Relaxed structures from a DFT study of interstitial Pt in Si3N4 (P63/m)

They can include metastable forms and reference structures, such as a clean host or a free molecule. Learned potentials proposed many of the starting structures, and made any amorphous part.

A periodic cell (N96PtSi72, charge +3, atomic moments summing to 0.9 μB), relaxed in r2SCAN:
169
Lattice="0 13.1731 0 11.4083 6.5866 0 -3.8028 6.5866 -11.6244" pbc="T T T"
N -2.445 8.54 -10.893
N 1.009 10.997 -10.913
N 3.793 10.97 -10.903
Si -2.217 11.659 -10.903
Si 5.373 11.652 -10.858
Si 2.414 12.012 -10.905
N -2.394 13.385 -10.914
N 5.209 13.377 -10.876
N 1.369 15.134 -10.908
Si -0.207 15.847 -10.901
Si 7.387 15.857 -10.864
N -2.787 17.605 -10.891
N 0.01 17.559 -10.896
N 4.822 17.584 -10.899
N 7.602 17.567 -10.903
Si 1.598 18.246 -10.891
Si -1.362 18.594 -10.863
Si 6.219 18.609 -10.893
N 1.399 19.969 -10.899
N 5.183 21.734 -10.903
Si 3.59 22.424 -10.894
N -0.004 8.78 -9.455
Si 0.205 10.496 -9.459
N -1.379 11.202 -9.457
N 2.393 12.965 -9.462
Si -2.423 14.333 -9.458
Si 2.213 14.69 -9.458
N -1.021 15.353 -9.455
N 7.605 21.958 -9.458
N -1.405 6.38 -9.428
Si -1.592 8.103 -9.429
N 2.785 8.757 -9.445
N 6.23 11.203 -9.429
Si 5.18 14.332 -9.42
N 3.802 15.372 -9.448
N 6.583 15.35 -9.424
Si 4.012 17.089 -9.442
N 2.429 17.794 -9.444
N 6.198 19.555 -9.445
Si 1.381 20.915 -9.442
Si 6.013 21.278 -9.444
Si 7.814 23.672 -9.43
Si -1.38 5.426 -7.978
N -2.424 8.557 -7.979
Si 3.594 9.257 -7.995
N 1.022 10.995 -8.012
N 3.803 10.974 -7.989
Si -2.21 11.656 -8.008
Si 5.392 11.656 -7.978
Si 2.425 12.014 -8.017
N -2.398 13.379 -8.009
N 5.212 13.38 -7.975
N 1.376 15.143 -8.008
Si -0.208 15.846 -8.007
Si 7.4 15.85 -7.978
N 0.001 17.56 -7.978
N 4.821 17.589 -7.991
N 7.61 17.566 -7.982
Si 1.592 18.24 -7.992
Si 6.225 18.604 -7.994
N 1.408 19.964 -7.991
N 5.176 21.725 -7.993
N 8.627 24.166 -7.982
Si 0.218 10.488 -6.573
N 2.397 12.969 -6.561
Si 2.232 14.694 -6.578
Si 8.968 20.925 -6.574
N -1.409 6.374 -6.522
Si 1.386 7.736 -6.543
Si -1.585 8.101 -6.534
N 0.004 8.778 -6.533
N 2.784 8.762 -6.537
Si 7.813 10.499 -6.536
N -1.357 11.22 -6.544
N 6.236 11.212 -6.528
Si 5.191 14.334 -6.532
N -1.016 15.327 -6.546
N 6.596 15.349 -6.523
N 3.812 15.376 -6.534
Si 4.015 17.095 -6.542
N 2.422 17.785 -6.534
N 6.207 19.55 -6.537
Si 6.008 21.273 -6.546
N 7.596 21.96 -6.54
N -0.012 4.354 -5.053
Si 1.586 5.053 -5.087
Si -1.384 5.419 -5.082
N 1.401 6.78 -5.084
N 5.169 8.547 -5.088
Si 3.591 9.259 -5.093
N 1.04 10.989 -5.112
N 3.813 10.977 -5.079
N 8.636 10.969 -5.072
Si 5.402 11.662 -5.087
Si 2.444 12.003 -5.141
N 5.195 13.383 -5.075
N 1.399 15.141 -5.109
N 9.003 15.165 -5.073
Si -0.182 15.817 -5.129
Si 7.408 15.844 -5.082
N 4.831 17.594 -5.085
N 7.635 17.564 -5.057
Si 9.192 18.28 -5.134
Si 6.236 18.607 -5.089
N 8.967 19.981 -5.109
Si 0.259 10.459 -3.685
N 2.385 12.97 -3.65
Si 2.267 14.724 -3.691
Si 8.877 20.891 -3.658
N 2.413 4.586 -3.629
N 6.229 6.385 -3.631
Si 1.386 7.733 -3.643
Si 5.992 8.102 -3.641
N -0.003 8.788 -3.621
N 2.761 8.792 -3.631
N 7.584 8.802 -3.626
Si 7.805 10.52 -3.629
N 6.234 11.222 -3.628
N 10 12.959 -3.627
Si 5.203 14.327 -3.63
Si 9.809 14.677 -3.628
N -0.93 15.118 -3.604
N 6.601 15.338 -3.63
N 3.822 15.384 -3.62
Si 4.021 17.106 -3.64
N 10.152 18.008 -3.603
Pt 0 13.173 -2.908
N 0.003 4.385 -2.191
Si 1.6 5.082 -2.184
Si 6.205 5.432 -2.182
N 1.408 6.8 -2.185
N 5.174 8.537 -2.184
Si 3.603 9.24 -2.184
N 3.824 10.957 -2.186
N 8.647 10.968 -2.181
N 0.93 11.228 -2.208
Si 5.416 11.657 -2.171
Si 2.531 12.042 -2.154
Si 10.022 12.026 -2.17
N 5.179 13.375 -2.181
N 1.256 14.924 -2.209
N 8.995 15.173 -2.183
Si 7.387 15.826 -2.172
N 7.587 17.549 -2.192
N 4.808 17.594 -2.182
N 9.023 19.963 -2.162
Si -0.259 2.713 -2.127
Si 9.141 18.209 -2.12
N 0.012 8.818 -0.759
N 3.773 15.368 -0.755
Si 4 3.915 -0.73
N 2.405 4.594 -0.739
N 6.213 6.377 -0.737
Si 1.384 7.754 -0.73
Si 8.964 7.756 -0.671
Si 6.007 8.097 -0.725
N 2.772 8.791 -0.74
N 7.595 8.782 -0.733
N 10.368 8.771 -0.7
Si 0.182 10.528 -0.683
Si 7.817 10.501 -0.719
N 6.239 11.212 -0.725
N 2.44 12.952 -0.703
N 10.007 12.979 -0.728
Si 5.172 14.325 -0.723
Si 2.216 14.653 -0.678
Si 9.822 14.706 -0.725
N 6.577 15.339 -0.727
N 10.009 17.792 -0.703

A periodic cell (N48PtSi36), relaxed in r2SCAN:
85
Lattice="3.8028 -6.5866 5.8122 -7.6055 0 5.8122 -3.8028 -6.5866 -5.8122" pbc="T T T"
N -2.797 -8.745 -2.171
N -6.174 -6.376 -2.172
N -2.434 -4.632 -2.171
N -1.024 -10.987 -0.713
Si -3.594 -9.255 -0.721
N -5.184 -8.564 -0.723
N -9.005 -6.789 -0.713
N -1.402 -6.791 -0.721
Si -6.219 -5.431 -0.722
Si -1.594 -5.068 -0.721
N -4.825 -4.401 -0.723
N -1.38 -1.979 -0.714
Si -0.211 -10.493 0.737
N -7.607 -8.789 0.729
N -2.785 -8.755 0.73
N 0.006 -8.776 0.729
Si -6.022 -8.109 0.723
Si -8.984 -7.743 0.736
Si -1.376 -7.745 0.724
N -6.19 -6.383 0.728
N -2.433 -4.616 0.729
Si -4.012 -3.902 0.724
N -3.81 -2.19 0.728
Si -2.215 -1.521 0.736
Si -2.421 -12.016 2.185
Si -5.385 -11.657 2.206
N -3.801 -10.966 2.188
N -1.022 -10.992 2.186
Si -3.594 -9.25 2.179
N -5.187 -8.565 2.172
N -9.011 -6.79 2.186
N -1.399 -6.793 2.173
Si -6.214 -5.434 2.178
Si 1.383 -5.421 2.205
Si -9.196 -5.066 2.186
Si -1.6 -5.071 2.18
N -7.597 -4.396 2.187
N -4.825 -4.398 2.172
N -0.009 -4.395 2.188
Si -7.403 -2.678 2.204
Si 0.21 -2.675 2.186
N -1.377 -1.975 2.185
N -6.25 -11.213 3.638
Si -7.829 -10.48 3.648
Si -0.21 -10.506 3.635
N -7.616 -8.769 3.637
N -0.004 -8.795 3.635
N -2.789 -8.744 3.633
Si -6.025 -8.114 3.624
Si 1.584 -8.124 3.647
Si -8.996 -7.735 3.636
Si -1.368 -7.745 3.625
N -6.178 -6.384 3.631
N 1.43 -6.391 3.638
N -2.44 -4.627 3.633
Si -4.016 -3.895 3.624
N -6.589 -2.151 3.637
N -3.789 -2.189 3.635
Si -2.203 -1.514 3.635
Si -5.164 -1.151 3.649
Si -5.401 -11.652 5.095
N -3.802 -10.983 5.088
Si -3.607 -9.266 5.066
N -5.226 -8.646 5.06
N -1.305 -6.787 5.06
Si -6.222 -5.414 5.064
Si 1.385 -5.436 5.094
Si -1.578 -5.075 5.066
N -7.612 -4.387 5.088
N 0.006 -4.386 5.089
N -4.879 -4.319 5.059
Si -7.392 -2.667 5.094
N -6.235 -11.208 6.548
N -2.804 -8.746 6.539
Si -5.987 -8.129 6.542
Si -1.375 -7.704 6.543
Pt -3.801 -6.578 6.544
N -6.17 -6.37 6.538
N 1.42 -6.38 6.546
N -2.431 -4.643 6.54
Si -4.048 -3.924 6.543
N -6.592 -2.166 6.548
N -5.221 -8.65 8.021
N -1.305 -6.781 8.023
N -4.883 -4.321 8.023

A periodic cell (N48PtSi36, charge +3, net moment 1 μB), relaxed in HSE06:
85
Lattice="3.8028 -6.5866 5.8122 -7.6055 0 5.8122 -3.8028 -6.5866 -5.8122" pbc="T T T"
N -2.764 -8.785 -2.186
N -6.256 -6.393 -2.18
N -2.431 -4.58 -2.189
N -1.042 -10.984 -0.701
Si -3.594 -9.248 -0.728
N -5.185 -8.558 -0.725
N -8.972 -6.815 -0.702
N -1.394 -6.775 -0.733
Si -6.254 -5.441 -0.731
Si -1.602 -5.049 -0.738
N -4.854 -4.417 -0.73
N -1.411 -1.955 -0.707
Si -0.219 -10.491 0.75
N -2.775 -8.751 0.717
N 0.019 -8.778 0.746
Si -6.027 -8.119 0.726
Si -1.375 -7.727 0.719
N -6.235 -6.393 0.721
N -2.444 -4.61 0.712
Si -4.035 -3.92 0.716
N -3.817 -2.201 0.726
N -7.622 -8.829 0.76
Si -8.978 -7.762 0.751
Si -2.24 -1.511 0.753
Si -5.352 -11.626 2.117
Si 1.264 -5.449 2.149
Si -7.366 -2.702 2.121
Si -2.424 -12.019 2.194
N -3.801 -10.96 2.187
N -1.029 -11.005 2.184
Si -3.589 -9.238 2.162
N -5.198 -8.588 2.177
N -9.011 -6.794 2.184
N -1.373 -6.775 2.168
Si -6.244 -5.438 2.161
Si -9.221 -5.081 2.186
Si -1.618 -5.058 2.158
N -7.629 -4.374 2.176
N -4.865 -4.383 2.174
N -0.024 -4.359 2.169
Si 0.19 -2.642 2.186
N -1.386 -1.953 2.186
N -6.37 -11.454 3.598
Si -0.237 -10.516 3.638
N -7.605 -8.794 3.624
N -0.025 -8.794 3.613
N -2.798 -8.749 3.616
Si -6.013 -8.087 3.614
Si -8.991 -7.73 3.639
Si -1.403 -7.735 3.606
N -6.224 -6.374 3.616
N 1.43 -6.374 3.644
N -2.44 -4.628 3.614
Si -4.016 -3.939 3.614
N -3.802 -2.222 3.631
N -6.706 -1.915 3.595
Si -2.208 -1.523 3.642
Si -7.869 -10.466 3.679
Si 1.526 -8.128 3.684
Si -5.09 -1.132 3.651
Si -6.256 -5.406 5.05
Si -1.587 -5.07 5.047
N -7.613 -4.339 5.04
Si -5.398 -11.701 5.123
N -3.846 -10.976 5.054
Si -3.607 -9.263 5.05
N -5.193 -8.555 5.073
N -1.394 -6.791 5.058
Si 1.355 -5.409 5.13
N -4.841 -4.407 5.07
N -0.01 -4.381 5.074
Si -7.44 -2.632 5.115
N -6.239 -11.199 6.539
N -2.784 -8.77 6.501
Si -6.034 -8.054 6.49
Si -1.378 -7.759 6.482
N -6.262 -6.353 6.503
N -2.415 -4.626 6.507
Si -3.991 -3.949 6.497
N -6.591 -2.175 6.542
N 1.37 -6.376 6.554
N -5.061 -8.3 8.015
N -1.453 -6.794 7.968
N -4.725 -4.667 8.017
Pt -3.814 -6.584 8.713

A periodic cell (N48PtSi36, charge +2, net moment 2 μB), relaxed in HSE06:
85
Lattice="3.8028 -6.5866 5.8122 -7.6055 0 5.8122 -3.8028 -6.5866 -5.8122" pbc="T T T"
N -2.774 -8.79 -2.178
N -6.232 -6.399 -2.179
N -2.43 -4.597 -2.18
N -1.031 -10.988 -0.708
Si -3.594 -9.272 -0.725
N -5.181 -8.575 -0.726
N -9.006 -6.808 -0.707
N -1.415 -6.791 -0.725
Si -6.24 -5.447 -0.726
Si -1.604 -5.067 -0.727
N -4.841 -4.422 -0.726
N -1.399 -1.992 -0.707
Si -0.216 -10.499 0.747
N -7.618 -8.805 0.738
N -2.783 -8.769 0.724
N 0.003 -8.787 0.738
Si -6.021 -8.125 0.724
Si -8.991 -7.759 0.747
Si -1.385 -7.744 0.723
N -6.209 -6.401 0.723
N -2.443 -4.617 0.723
Si -4.03 -3.919 0.723
N -3.823 -2.195 0.738
Si -2.23 -1.53 0.747
Si -5.378 -11.612 2.147
Si 1.316 -5.443 2.147
Si -7.375 -2.732 2.147
Si -2.416 -12.03 2.19
N -3.799 -10.986 2.181
N -1.021 -11.013 2.188
Si -3.593 -9.263 2.168
N -5.194 -8.594 2.177
N -9.032 -6.804 2.187
N -1.392 -6.793 2.176
Si -6.231 -5.453 2.168
Si -9.215 -5.088 2.19
Si -1.612 -5.072 2.169
N -7.619 -4.412 2.18
N -4.85 -4.401 2.175
N -0.016 -4.391 2.18
Si 0.196 -2.671 2.191
N -1.382 -1.972 2.187
N -6.301 -11.305 3.627
Si -0.228 -10.515 3.641
N -7.611 -8.78 3.63
N -2.8 -8.765 3.622
N -0.022 -8.792 3.629
Si -6.015 -8.104 3.62
Si -8.999 -7.738 3.641
Si -1.406 -7.748 3.62
N -6.198 -6.388 3.622
N 1.512 -6.397 3.627
N -2.439 -4.633 3.622
Si -4.017 -3.934 3.619
N -3.805 -2.214 3.629
N -6.647 -2.084 3.627
Si -2.209 -1.533 3.64
Si -7.855 -10.46 3.662
Si 1.556 -8.166 3.662
Si -5.138 -1.162 3.662
Si -5.398 -11.676 5.115
N -3.825 -10.991 5.072
Si -3.606 -9.279 5.063
N -5.192 -8.576 5.073
N -1.409 -6.8 5.074
Si -6.239 -5.433 5.062
Si 1.381 -5.429 5.115
Si -1.591 -5.074 5.062
N -7.612 -4.387 5.071
N -4.836 -4.412 5.073
N 0.002 -4.409 5.072
Si -7.42 -2.682 5.114
N -6.236 -11.202 6.548
N -2.791 -8.79 6.517
Si -6.03 -8.102 6.506
Si -1.4 -7.763 6.507
N -6.224 -6.384 6.516
N 1.391 -6.391 6.548
N -2.422 -4.613 6.517
Si -4.008 -3.923 6.507
N -6.592 -2.193 6.548
N -5.126 -8.473 7.994
N -1.531 -6.794 7.995
N -4.78 -4.521 7.995
Pt -3.812 -6.596 8.717

A periodic cell (N48PtSi36, charge +1, net moment 1 μB), relaxed in HSE06:
85
Lattice="3.8028 -6.5866 5.8122 -7.6055 0 5.8122 -3.8028 -6.5866 -5.8122" pbc="T T T"
N -2.79 -8.761 -2.155
N -6.203 -6.385 -2.17
N -2.416 -4.605 -2.164
N -1.03 -10.988 -0.699
Si -3.602 -9.266 -0.713
N -5.19 -8.572 -0.715
N -9.053 -6.792 -0.716
N -1.403 -6.792 -0.709
Si -6.217 -5.437 -0.718
Si -1.591 -5.071 -0.709
N -4.816 -4.416 -0.723
N -1.358 -1.967 -0.712
Si -0.213 -10.495 0.748
N -7.606 -8.751 0.73
N -2.787 -8.768 0.736
N 0.01 -8.772 0.743
Si -6.01 -8.098 0.734
Si -9.003 -7.732 0.743
Si -1.39 -7.745 0.735
N -6.177 -6.38 0.736
N -2.434 -4.619 0.737
Si -4.017 -3.913 0.733
N -3.786 -2.195 0.735
Si -2.196 -1.521 0.744
Si -2.413 -12.019 2.198
Si -5.405 -11.62 2.217
N -3.812 -10.991 2.189
N -1.016 -10.996 2.196
Si -3.59 -9.269 2.185
N -5.182 -8.579 2.182
N -9.034 -6.797 2.197
N -1.401 -6.793 2.183
Si -6.209 -5.446 2.189
Si 1.371 -5.4 2.228
Si -9.201 -5.08 2.2
Si -1.607 -5.069 2.189
N -7.605 -4.426 2.203
N -4.823 -4.408 2.189
N -0.017 -4.396 2.198
Si -7.341 -2.739 2.191
Si 0.214 -2.677 2.201
N -1.369 -1.971 2.196
Si -0.202 -10.498 3.646
N -2.773 -8.776 3.632
N 0.025 -8.78 3.63
Si -6.002 -8.113 3.64
Si -1.369 -7.752 3.625
N -6.158 -6.385 3.649
N -2.445 -4.624 3.645
Si -4.018 -3.896 3.634
N -3.81 -2.178 3.625
Si -2.211 -1.521 3.641
N -6.246 -11.175 3.658
Si -7.834 -10.46 3.669
N -7.599 -8.759 3.662
Si 1.609 -8.095 3.659
Si -8.994 -7.74 3.651
N 1.405 -6.371 3.66
N -6.569 -2.229 3.655
Si -5.207 -1.171 3.663
Si -5.406 -11.651 5.105
N -3.809 -11.005 5.084
Si -3.574 -9.303 5.076
N -5.162 -8.589 5.087
N -1.405 -6.806 5.083
Si -6.202 -5.42 5.082
Si 1.37 -5.426 5.119
Si -1.609 -5.083 5.086
N -7.599 -4.413 5.12
N -4.839 -4.361 5.09
N -0.024 -4.398 5.115
Si -7.389 -2.695 5.111
N -2.707 -8.9 6.526
Si -6.002 -8.143 6.528
Si -1.37 -7.776 6.516
N -6.225 -11.185 6.563
N -6.05 -6.373 6.571
N 1.401 -6.384 6.563
N -2.502 -4.673 6.563
Si -4.068 -3.852 6.554
N -6.586 -2.183 6.557
Pt -3.801 -6.588 7.277
N -5.104 -8.506 7.994
N -1.555 -6.805 7.986
N -4.899 -4.277 8.031

A periodic cell (N48PtSi36), relaxed in HSE06:
85
Lattice="3.8028 -6.5866 5.8122 -7.6055 0 5.8122 -3.8028 -6.5866 -5.8122" pbc="T T T"
N -2.776 -8.773 -2.176
N -6.206 -6.386 -2.176
N -2.424 -4.607 -2.177
N -1.013 -11.019 -0.717
Si -3.59 -9.256 -0.72
N -5.17 -8.543 -0.724
N -9.034 -6.79 -0.717
N -1.429 -6.795 -0.726
Si -6.219 -5.44 -0.721
Si -1.6 -5.07 -0.721
N -4.812 -4.428 -0.724
N -1.362 -1.958 -0.718
Si -0.211 -10.507 0.737
N -7.614 -8.783 0.728
N -2.779 -8.767 0.73
N 0.002 -8.792 0.727
Si -6.016 -8.11 0.728
Si -8.992 -7.741 0.737
Si -1.378 -7.743 0.728
N -6.201 -6.385 0.731
N -2.428 -4.611 0.73
Si -4.014 -3.909 0.728
N -3.797 -2.189 0.728
Si -2.204 -1.519 0.737
Si -2.429 -12.014 2.192
Si -5.424 -11.625 2.185
N -3.812 -10.984 2.186
N -1.017 -11.007 2.187
Si -3.593 -9.268 2.178
N -5.173 -8.55 2.179
N -9.023 -6.792 2.187
N -1.42 -6.794 2.18
Si 1.372 -5.475 2.184
Si -6.229 -5.43 2.18
Si -9.186 -5.065 2.19
Si -1.588 -5.066 2.178
N -7.604 -4.381 2.185
N -4.816 -4.421 2.178
N 0.008 -4.401 2.186
Si -7.353 -2.662 2.185
Si 0.21 -2.689 2.191
N -1.368 -1.968 2.188
Si -0.211 -10.501 3.639
N -7.607 -8.784 3.639
N -2.779 -8.77 3.626
N 0 -8.786 3.639
Si -6.01 -8.11 3.632
Si -8.987 -7.742 3.638
Si -1.382 -7.738 3.633
N -6.203 -6.385 3.626
N -2.426 -4.61 3.627
Si -4.017 -3.917 3.631
N -3.801 -2.196 3.639
Si -2.209 -1.523 3.639
N -6.183 -11.115 3.671
Si -7.804 -10.5 3.658
Si 1.585 -8.098 3.657
N 1.305 -6.387 3.67
N -6.531 -2.267 3.672
Si -5.19 -1.169 3.657
Si -5.383 -11.645 5.106
N -3.794 -10.989 5.091
Si -3.582 -9.279 5.075
N -5.161 -8.546 5.089
N -1.43 -6.786 5.09
Si -6.243 -5.433 5.074
Si 1.366 -5.43 5.106
Si -1.583 -5.052 5.075
N -7.619 -4.396 5.091
N -4.818 -4.434 5.089
N 0.004 -4.381 5.092
Si -7.392 -2.692 5.107
N -2.725 -8.853 6.512
Si -6.02 -8.1 6.524
Si -1.386 -7.751 6.525
N -6.301 -6.389 6.511
N -2.382 -4.526 6.514
Si -4.005 -3.914 6.525
N -6.224 -11.194 6.556
N 1.398 -6.382 6.557
N -6.581 -2.189 6.557
N -5.162 -8.524 7.997
N -1.448 -6.796 7.999
Pt -3.805 -6.595 7.988
N -4.801 -4.442 7.999

A periodic cell (N48PtSi36, charge -1, net moment 1 μB), relaxed in HSE06:
85
Lattice="3.8028 -6.5866 5.8122 -7.6055 0 5.8122 -3.8028 -6.5866 -5.8122" pbc="T T T"
N -2.778 -8.76 -2.17
N -6.194 -6.39 -2.17
N -2.435 -4.616 -2.171
N -1.025 -11.01 -0.724
Si -3.587 -9.259 -0.718
N -5.16 -8.532 -0.721
N -9.021 -6.783 -0.724
N -1.443 -6.792 -0.72
Si -6.222 -5.44 -0.718
Si -1.598 -5.067 -0.718
N -4.807 -4.442 -0.72
N -1.362 -1.973 -0.724
Si -0.225 -10.516 0.736
N -7.61 -8.758 0.716
N -2.79 -8.775 0.739
N -0.021 -8.801 0.715
Si -6.014 -8.097 0.729
Si -8.993 -7.724 0.736
Si -1.391 -7.749 0.73
N -6.202 -6.372 0.738
N -2.416 -4.618 0.738
Si -4.003 -3.918 0.73
N -3.778 -2.206 0.716
Si -2.19 -1.527 0.737
Si -2.467 -12.023 2.19
N -3.855 -11 2.185
N -1.042 -11.013 2.187
Si -3.614 -9.291 2.182
N -5.176 -8.534 2.181
N -9.016 -6.768 2.187
N -1.433 -6.805 2.181
Si -6.238 -5.401 2.181
Si -1.557 -5.073 2.181
Si -9.177 -5.028 2.19
N -4.8 -4.428 2.181
N 0.044 -4.429 2.185
N -7.597 -4.338 2.185
Si 0.236 -2.716 2.19
N -1.351 -1.986 2.188
Si -0.223 -10.511 3.635
N -2.793 -8.776 3.625
Si -6.007 -8.095 3.636
Si -8.99 -7.727 3.635
Si -1.396 -7.744 3.637
N -6.202 -6.369 3.624
N -2.413 -4.62 3.624
Si -4.005 -3.926 3.636
Si -2.195 -1.527 3.635
N -6.192 -11.091 3.676
Si -7.815 -10.473 3.651
N -7.604 -8.756 3.652
N -0.025 -8.796 3.652
Si 1.568 -8.121 3.651
N 1.292 -6.407 3.675
N -6.508 -2.268 3.675
N -3.78 -2.213 3.652
Si -5.161 -1.172 3.652
Si -5.393 -11.64 5.097
N -3.798 -10.99 5.091
Si -3.583 -9.28 5.081
N -5.164 -8.547 5.092
N -1.428 -6.788 5.093
Si -6.243 -5.433 5.08
Si 1.366 -5.44 5.097
Si -1.582 -5.053 5.081
N -7.617 -4.392 5.091
N -4.817 -4.431 5.092
N 0.007 -4.384 5.091
Si -7.382 -2.686 5.097
N -2.703 -8.863 6.502
Si -6.036 -8.118 6.53
Si -1.363 -7.758 6.531
N -6.322 -6.405 6.5
N -2.383 -4.499 6.502
Si -4.01 -3.891 6.531
N -6.238 -11.208 6.55
N 1.416 -6.388 6.551
N -6.585 -2.171 6.551
Si -3.575 -9.156 7.994
N -5.278 -8.67 7.996
N -1.263 -6.825 7.998
Pt -3.803 -6.59 7.983
Si -6.139 -5.504 7.994
Si -1.693 -5.107 7.995
N -4.868 -4.27 7.997

A periodic cell (N48PtSi36, charge -2), relaxed in HSE06:
85
Lattice="3.8028 -6.5866 5.8122 -7.6055 0 5.8122 -3.8028 -6.5866 -5.8122" pbc="T T T"
N -2.818 -8.742 -2.194
N -6.159 -6.366 -2.194
N -2.43 -4.657 -2.193
N -5.202 -8.559 -0.753
N -1.399 -6.816 -0.752
N -4.809 -4.394 -0.752
N -1.13 -10.873 -0.688
Si -3.61 -9.251 -0.742
N -8.841 -6.758 -0.685
Si -6.206 -5.426 -0.741
Si -1.595 -5.091 -0.741
N -1.429 -2.132 -0.69
Si -0.223 -10.48 0.715
N -7.591 -8.787 0.715
N -0.005 -8.77 0.716
N -2.806 -8.722 0.709
Si -6.005 -8.112 0.71
Si -8.962 -7.742 0.715
Si -1.383 -7.735 0.71
N -6.147 -6.386 0.709
N -2.454 -4.657 0.709
Si -4.021 -3.92 0.71
N -3.812 -2.209 0.713
Si -2.222 -1.543 0.715
N -3.754 -10.956 2.142
N -7.61 -4.447 2.143
N -0.043 -4.364 2.145
Si -2.395 -12.018 2.161
Si -5.351 -11.628 2.158
N -1.001 -10.978 2.179
Si -3.571 -9.241 2.172
N -5.163 -8.554 2.16
N -9.006 -6.822 2.181
N -1.42 -6.784 2.162
Si -6.216 -5.464 2.172
Si 1.338 -5.41 2.157
Si -9.209 -5.096 2.162
Si -1.622 -5.061 2.173
N -4.826 -4.427 2.161
Si -7.393 -2.728 2.158
Si 0.194 -2.654 2.162
N -1.404 -1.969 2.18
N -6.054 -11.007 3.621
Si -7.814 -10.707 3.624
Si -0.174 -10.455 3.62
N -7.615 -8.874 3.62
N -2.746 -8.745 3.621
N 0.079 -8.75 3.619
Si -6.041 -8.181 3.619
Si 1.757 -8.018 3.623
Si -8.963 -7.802 3.621
Si -1.31 -7.732 3.619
N -6.199 -6.427 3.62
N 1.175 -6.332 3.62
N -2.465 -4.592 3.62
Si -4.064 -3.851 3.619
N -6.51 -2.423 3.62
N -3.879 -2.141 3.619
Si -2.275 -1.514 3.62
Si -5.369 -1.045 3.624
Si -5.356 -11.637 5.083
N -3.761 -10.953 5.098
Si -3.566 -9.239 5.075
N -5.159 -8.546 5.075
N -1.427 -6.784 5.073
Si -6.217 -5.469 5.073
Si 1.349 -5.41 5.083
Si -1.626 -5.057 5.073
N -7.604 -4.441 5.098
N -4.822 -4.434 5.074
N -0.041 -4.373 5.095
Si -7.399 -2.718 5.082
N -6.248 -11.22 6.518
N -2.769 -8.753 6.541
Si -6.011 -8.131 6.53
Si -1.361 -7.728 6.53
N -6.197 -6.401 6.539
N 1.434 -6.392 6.517
N -2.443 -4.609 6.539
Si -4.035 -3.905 6.529
N -6.592 -2.153 6.517
N -5.218 -8.707 7.937
N -1.254 -6.752 7.933
N -4.929 -4.305 7.936
Pt -3.803 -6.591 9.448

A periodic cell (N48PtSi36, charge +4), relaxed in HSE06:
85
Lattice="3.8028 -6.5866 5.8122 -7.6055 0 5.8122 -3.8028 -6.5866 -5.8122" pbc="T T T"
N -2.755 -8.796 -2.184
N -6.267 -6.397 -2.185
N -2.427 -4.557 -2.184
N -1.025 -10.963 -0.692
Si -3.585 -9.261 -0.732
N -5.182 -8.576 -0.729
N -9 -6.812 -0.691
N -1.405 -6.77 -0.728
Si -6.25 -5.443 -0.733
Si -1.608 -5.045 -0.732
N -4.857 -4.406 -0.729
N -1.419 -1.977 -0.692
N -2.772 -8.762 0.717
Si -6.021 -8.122 0.721
Si -1.379 -7.724 0.72
N -6.225 -6.397 0.715
N -2.448 -4.591 0.717
Si -4.044 -3.907 0.721
Si -0.209 -10.477 0.761
N -7.623 -8.817 0.754
N 0.022 -8.766 0.753
Si -8.987 -7.76 0.763
N -3.843 -2.172 0.753
Si -2.247 -1.516 0.762
Si -5.374 -11.579 2.116
Si 1.29 -5.438 2.117
Si -7.36 -2.735 2.116
Si -2.411 -12.022 2.193
N -3.803 -10.98 2.18
N -1.028 -10.996 2.189
Si -3.588 -9.248 2.157
N -5.202 -8.611 2.172
N -9.025 -6.791 2.19
N -1.362 -6.772 2.173
Si -6.236 -5.448 2.155
Si -9.225 -5.081 2.194
Si -1.618 -5.055 2.156
N -7.627 -4.394 2.179
N -4.875 -4.371 2.173
N -0.011 -4.374 2.18
Si 0.192 -2.647 2.194
N -1.389 -1.966 2.19
N -6.388 -11.44 3.606
Si -0.238 -10.507 3.643
N -7.606 -8.773 3.621
N -2.798 -8.759 3.61
N -0.023 -8.775 3.62
Si -6.009 -8.086 3.607
Si -8.998 -7.72 3.644
Si -1.415 -7.733 3.607
N -6.209 -6.376 3.61
N 1.675 -6.385 3.608
N -2.437 -4.616 3.61
Si -4.019 -3.934 3.607
N -3.816 -2.207 3.62
N -6.733 -1.925 3.607
Si -2.208 -1.527 3.643
Si -7.875 -10.432 3.685
Si 1.547 -8.176 3.684
Si -5.116 -1.143 3.684
N -3.849 -10.988 5.047
Si -3.617 -9.278 5.038
Si -6.248 -5.409 5.038
Si -1.58 -5.065 5.038
N -7.611 -4.351 5.046
N 0.016 -4.409 5.047
Si -5.402 -11.697 5.137
N -5.197 -8.569 5.062
N -1.403 -6.789 5.062
Si 1.405 -5.402 5.138
N -4.843 -4.395 5.062
Si -7.449 -2.652 5.138
N -6.234 -11.186 6.55
N -2.802 -8.792 6.492
Si -6.03 -8.058 6.474
Si -1.429 -7.766 6.474
N -6.234 -6.356 6.493
N -2.408 -4.604 6.493
Si -3.983 -3.93 6.474
N 1.379 -6.379 6.55
N -6.59 -2.186 6.551
N -5.044 -8.314 8.005
N -1.696 -6.783 8.004
N -4.699 -4.656 8.005
Pt -3.813 -6.585 8.709
